Relaxed structures: NbWSe2Te2

In NbWSe2Te2, one W atom in 4 was replaced by V or In. All runs used one cell of 24 atoms, in which the atoms and the lattice relaxed.

V substituting for W in NbWSe2Te2 (P3m1), 1 in 4, relaxed in rev-vdW-DF2 (VASP):
{"group": "P3m1", "cell": {"a": 6.998, "c": 13.321}, "sites": [["Nb", "1c", "2/3", "1/3", 0.7582], ["Nb", "3d", 0.1665, 0.3329, 0.7582], ["Se", "1a", 0, 0, 0.8803], ["Se", "1c", "2/3", "1/3", 0.376], ["Se", "3d", 0.0002, 0.5001, 0.8802], ["Se", "3d", 0.1638, 0.3275, 0.3725], ["Te", "1a", 0, 0, 0.6127], ["Te", "1c", "2/3", "1/3", 0.1177], ["Te", "3d", 0.0003, 0.5001, 0.6127], ["Te", "3d", 0.1648, 0.3296, 0.119], ["V", "1a", 0, 0, 0.2564], ["W", "3d", 0.5003, 0.0006, 0.2569]]}

In substituting for W in NbWSe2Te2 (P3m1), 1 in 4, relaxed in rev-vdW-DF2 (VASP):
{"group": "P3m1", "cell": {"a": 7.127, "c": 13.276}, "sites": [["In", "1a", 0, 0, 0.2702], ["Nb", "1c", "2/3", "1/3", 0.7592], ["Nb", "3d", 0.1655, 0.3311, 0.7587], ["Se", "1a", 0, 0, 0.8796], ["Se", "1c", "2/3", "1/3", 0.3689], ["Se", "3d", 0.0002, 0.5001, 0.8791], ["Se", "3d", 0.1805, 0.3609, 0.3798], ["Te", "1a", 0, 0, 0.6139], ["Te", "1c", "2/3", "1/3", 0.1175], ["Te", "3d", 0.1745, 0.349, 0.1106], ["Te", "3d", 0.5003, 0.0006, 0.6151], ["W", "3d", 0.0065, 0.5032, 0.2536]]}
